Relaxed structures: ZrN

A uniaxial stress strained ZrN along [001]. Positive strain is tensile. The atoms and the rest of the lattice relaxed, so that the only stress is the imposed one.

ZrN (Fm-3m), +0.75% uniaxial strain along [001], relaxed in PBEsol (VASP):
{"group": "I4/mmm", "cell": {"a": 3.217, "c": 4.589}, "sites": [["N", "2a", 0, 0, 0], ["Zr", "2b", 0, 0, 0.5]]}

ZrN (Fm-3m), +1.5% uniaxial strain along [001], relaxed in PBEsol (VASP):
{"group": "I4/mmm", "cell": {"a": 3.213, "c": 4.623}, "sites": [["N", "2a", 0, 0, 0], ["Zr", "2b", 0, 0, 0.5]]}

ZrN (Fm-3m), +2.25% uniaxial strain along [001], relaxed in PBEsol (VASP):
{"group": "I4/mmm", "cell": {"a": 3.209, "c": 4.657}, "sites": [["N", "2a", 0, 0, 0], ["Zr", "2b", 0, 0, 0.5]]}

ZrN (Fm-3m), +2.25% uniaxial strain along [001], other dimensions held, relaxed in PBEsol (VASP):
{"group": "I4/mmm", "cell": {"a": 3.22, "c": 4.657}, "sites": [["N", "2a", 0, 0, 0], ["Zr", "2b", 0, 0, 0.5]]}
